Li4BaSr3P4 (C2/m)

This crystal was derived from LiBaP (P63/mmc) by replacing 75% of the Ba by Sr in an ordered pattern.

Method
VASP relaxed the cell in PBEsol, with PBE PAW potentials (Li_sv, P, Sr_sv, Ba_sv_GW), a 520 eV cutoff, Gaussian smearing of 0.02 eV. A copy was also relaxed with the machine-learned potential PET-OMAD-S.

Computing times, on virtual CPUs of a shared Intel Xeon server
Method | k-points | One run
PBEsol (VASP) | 5×5×5 | 3.9 min on 2 CPUs
PET-OMAD-S | n/a | under 1 s on 1 CPU
One run is the wall time to compute the 12-atom cell from scratch, at fixed geometry with those k-points, plus any analysis of its bands, orbitals and charges, which differs between methods.

The formation energy's elemental references include orthorhombic P. The thermal expansion is from quasi-harmonic theory to first order, for the perfect crystal. Against 85 measured crystals, PBEsol's mean coefficient was typically 8% off in insulators and 12% in metals, mostly too low, and one time in ten a quarter off or more. The phonons were computed in supercells, with k-meshes of their own. The learned potential's expansion is only a rough guide: typically 10% off PBEsol's, and at times a third or more.

Properties
Band gap (eV): PBEsol gives 1.07
Formation energy (eV/atom): PBEsol gives −0.984, PET-OMAD-S gives −0.979
Volume per atom (Å³): PBEsol gives 22.35, PET-OMAD-S gives 22.36
Mean linear thermal expansion coefficient at 300 K (10⁻⁶/K): PBEsol gives 13.3, PET-OMAD-S gives 12.9

In PBEsol the gap is indirect; the valence edge is mainly P p; the conduction edge is mainly Sr d and Ba d.

Stability
At 0 K, PBEsol finds no imaginary vibration at the zone centre. Its PBEsol energy of mixing from LiBaP and LiSrP in the P63/mmc structure is +5 meV/atom.

Structure
Monoclinic, C2/m (No. 12), with a = 17.828 Å, b = 4.381 Å, c = 7.590 Å, β = 115.2°
Li 4i (0.3693, 0, 0.035), 4i (0.1321, 0, 0.464)
P 4i (0.6281, 0, 0.292), 4i (0.1295, 0, 0.799)
Sr 4i (0.2495, 0, 0.247), 2a (0, 0, 0)
Ba 2d (0, 1/2, 1/2)